Relaxed structures: Mn2P2O7

Biaxial strain was applied to Mn2P2O7 in the (001) plane. Positive strain is tensile. Indices refer to the conventional cell of the ordered crystal (P21/c). The atoms and the rest of the lattice relaxed, so that the only stress is the imposed one.

Mn2P2O7 (P21/c), -1.6% biaxial strain in the (001) plane, spin-polarized, not the ground state, relaxed in LDA (VASP):
{"group": "P2_1/c", "cell": {"a": 4.432, "b": 9.952, "c": 5.405, "beta": 97.13}, "sites": [["Mn", "4e", 0.1114, 0.6537, 0.9123], ["O", "2b", 0.5, 0, 0], ["O", "4e", 0.1153, 0.1798, 0.9603], ["O", "4e", 0.205, 0.0438, 0.3572], ["O", "4e", 0.3902, 0.7049, 0.2458], ["P", "4e", 0.3515, 0.1126, 0.149]]}

Mn2P2O7 (P21/c), -0.8% biaxial strain in the (001) plane, spin-polarized, not the ground state, relaxed in LDA (VASP):
{"group": "P2_1/c", "cell": {"a": 4.468, "b": 10.033, "c": 5.351, "beta": 97.1}, "sites": [["Mn", "4e", 0.1079, 0.6533, 0.9107], ["O", "2b", 0.5, 0, 0], ["O", "4e", 0.1202, 0.1803, 0.9609], ["O", "4e", 0.2069, 0.0439, 0.3597], ["O", "4e", 0.3873, 0.7033, 0.2442], ["P", "4e", 0.3543, 0.1125, 0.1505]]}

Mn2P2O7 (P21/c), +0.8% biaxial strain in the (001) plane, spin-polarized, not the ground state, relaxed in LDA (VASP):
{"group": "P2_1/c", "cell": {"a": 4.54, "b": 10.195, "c": 5.247, "beta": 97.11}, "sites": [["Mn", "4e", 0.1003, 0.6522, 0.9089], ["O", "2b", 0.5, 0, 0], ["O", "4e", 0.1293, 0.1808, 0.9616], ["O", "4e", 0.2102, 0.0442, 0.3645], ["O", "4e", 0.3826, 0.7, 0.2407], ["P", "4e", 0.3594, 0.112, 0.1535]]}

Mn2P2O7 (P21/c), +1.6% biaxial strain in the (001) plane, spin-polarized, not the ground state, relaxed in LDA (VASP):
{"group": "P2_1/c", "cell": {"a": 4.576, "b": 10.276, "c": 5.198, "beta": 97.18}, "sites": [["Mn", "4e", 0.0966, 0.6517, 0.9088], ["O", "2b", 0.5, 0, 0], ["O", "4e", 0.1333, 0.1809, 0.9614], ["O", "4e", 0.2112, 0.0443, 0.3663], ["O", "4e", 0.3811, 0.6983, 0.2388], ["P", "4e", 0.3614, 0.1117, 0.1546]]}

Mn2P2O7 (P21/c), +1.6% biaxial strain in the (001) plane, other dimensions held, spin-polarized, not the ground state, relaxed in LDA (VASP):
{"group": "P2_1/c", "cell": {"a": 4.576, "b": 10.276, "c": 5.298, "beta": 97.2}, "sites": [["Mn", "4e", 0.0977, 0.6531, 0.9081], ["O", "2b", 0.5, 0, 0], ["O", "4e", 0.1334, 0.1812, 0.9634], ["O", "4e", 0.2088, 0.0428, 0.3601], ["O", "4e", 0.3818, 0.6973, 0.2385], ["P", "4e", 0.3603, 0.111, 0.1537]]}
